Crystal record: Hf2Co3Si4 (P21/c)

The starting structure is a calculated one from the Alexandria database (agm003334294).

The geometry is from r2SCAN (our DFT code, 500 eV cutoff) under symmetry constraints. Single-point runs followed with the hybrid HSE06 (our DFT code). Values from PBEsol (our DFT code) and the machine-learned potential MACE-MPA-0 follow a separate relaxation.

Computing times, on virtual CPUs of a shared AMD EPYC server
Method | k-points | One run
r2SCAN (our DFT code) | 6×5×6 | 1.8 min on 2 CPUs
r2SCAN (VASP) | 6×5×6 | not given
PBEsol (our DFT code) | 6×5×6 | 2.3 min on 1 CPU
r2SCAN (our DFT code, second run) | 6×5×6 | 89 s on 2 CPUs
r2SCAN-L (VASP) | 6×5×6 | not given
HSE06 (our DFT code) | 6×5×6 | 1.8 min on 12 CPUs
MACE-MPA-0 | n/a | under 1 s on 1 CPU
One run is the wall time to compute the 18-atom cell from scratch, at fixed geometry with those k-points, plus any analysis of its bands, orbitals and charges, which differs between methods.

The properties listed below are for a state with no moment on Co. HSE06 tends to make a metal's bands too wide and its moments too large, so a GGA is often nearer to measurement. The density of states is a broadened average over interpolated bands, and can be 20% or more from the value at the Fermi level itself.

data_Hf2Co3Si4
_symmetry_space_group_name_H-M 'P21/c'
_symmetry_Int_Tables_number 14
_cell_length_a 7.2
_cell_length_b 6.681
_cell_length_c 5.155
_cell_angle_alpha 90
_cell_angle_beta 109.28
_cell_angle_gamma 90
loop_
_atom_site_label
_atom_site_fract_x
_atom_site_fract_y
_atom_site_fract_z
Si1 0.1267 0.2483 0.3106
Si2 0.6373 0.482 0.3468
Co1 0 0 0
Co2 0.4638 0.2241 0.4897
Hf1 0.2082 0.6016 0.0947

Property | r2SCAN | HSE06 | PBEsol | MACE-MPA-0
Formation energy (eV/atom) | −0.710 | n/a | −0.863 | −0.779
Volume per atom (Å³) | 13.00 | n/a | 12.91 | 13.22
Bulk modulus (GPa) | n/a | n/a | 206 | 186
Density of states within 0.4 eV of E_F (states/eV per atom) | 0.43 | 0.29 | 0.48 | n/a
Shear modulus (GPa) | n/a | n/a | 114 | 102
Debye temperature from elasticity (K) | n/a | n/a | 497 | 470
Highest phonon at Γ (cm⁻¹) | n/a | n/a | 456 | 424

It has no band gap in r2SCAN, and the states at the Fermi level are mainly Co d and Hf d. It has none in HSE06 either.

At 0 K, PBEsol finds no imaginary vibration at the zone centre.